Computed properties of SnCdSeTe (P4mm)

This crystal was built from SnGeSeTe (Pm; itself made from GeTe by substitution) by replacing Ge by Cd.

Quantum ESPRESSO relaxed the cell in PBEsol, with GBRV 1.5 ultrasoft PBEsol pseudopotentials, cutoffs of 60 Ry for the orbitals and 480 Ry for the density, and Gaussian smearing of 0.1 eV. A copy was also relaxed with the machine-learned potential PET-OMat-S and PBE (GPAW).

Computing times, on virtual CPUs of a shared server
Method | k-points | One run
PBEsol (Quantum ESPRESSO) | 9×9×6 | 88 s on 4 CPUs
PBE (GPAW) | 9×9×6 | not given
HSE06 (VASP) | 5×5×4 | not given
PET-OMat-S | n/a | under 1 s on 1 CPU
One run is the wall time to compute the 4-atom cell from scratch, at fixed geometry with those k-points, plus any analysis of its bands, orbitals and charges, which differs between methods.

A machine-learned potential finds that this structure, once disturbed, distorts and gains at least 7 meV per atom. The density of states is a broadened average over interpolated bands, and can be 20% or more from the value at the Fermi level itself. In a related crystal, the density of states at E_F and mean Fermi velocity still moved on a denser k-mesh. The Fermi velocity is from interpolated bands, which at times puts it 10 to 20% too low.

The crystal is tetragonal (P4mm). Its primitive cell in POSCAR format:
SnCdSeTe
1.0
4.1664 0 0.1348
0 4.1686 0
-0.1986 0 6.1384
Cd Se Sn Te
1 1 1 1
Direct
0.021 0 0.0296
0.021 0 0.4798
0.521 0.5 0.4818
0.521 0.5 0.9667

Property | PBEsol | PET-OMat-S | PBE
Formation energy (eV/atom) | −0.351 | −0.370 | −0.358
Volume per atom (Å³) | 26.68 | 29.01 | 28.63
Density of states at E_F (states/eV per atom) | 0.22 | n/a | 0.21
Highest phonon at Γ (cm⁻¹) | n/a | 133 | n/a
Mean Fermi velocity (10⁵ m/s) | 6.2 | n/a | 5.5

It has no band gap in PBEsol, and the states at the Fermi level are mainly Te p, Se p and Sn s.

At 0 K, local-orbital LDA in the program CP2K finds no imaginary vibration at the zone centre, though PET-OMat-S finds a vibration that is very soft or unstable.